Relaxed structures: Pb2TiNbO6

In Pb2TiNbO6, every Pb atom was replaced by Ca, Sr, Sn or Ba. Each began in the structure of Pb2TiNbO6, and the atoms and the lattice relaxed within its symmetry.

Sn2TiNbO6 (P4/mmm), spin-polarized, unstable to distortion according to a learned potential, relaxed in PBEsol (VASP):
{"group": "P4/mmm", "cell": {"a": 3.967, "c": 7.931}, "sites": [["Nb", "1d", 0.5, 0.5, 0.5], ["O", "2e", 0, 0.5, 0.5], ["O", "2f", 0, 0.5, 0], ["O", "2h", 0.5, 0.5, 0.247], ["Sn", "2g", 0, 0, 0.2272], ["Ti", "1c", 0.5, 0.5, 0]]}

Ca2TiNbO6 (P4/mmm), held on the lattice of Pb2TiNbO6, relaxed in PBEsol (VASP):
{"group": "P4/mmm", "cell": {"a": 3.984, "c": 7.962}, "sites": [["Ca", "2g", 0, 0, 0.2227], ["Nb", "1d", 0.5, 0.5, 0.5], ["O", "2e", 0, 0.5, 0.5], ["O", "2f", 0, 0.5, 0], ["O", "2h", 0.5, 0.5, 0.2477], ["Ti", "1c", 0.5, 0.5, 0]]}
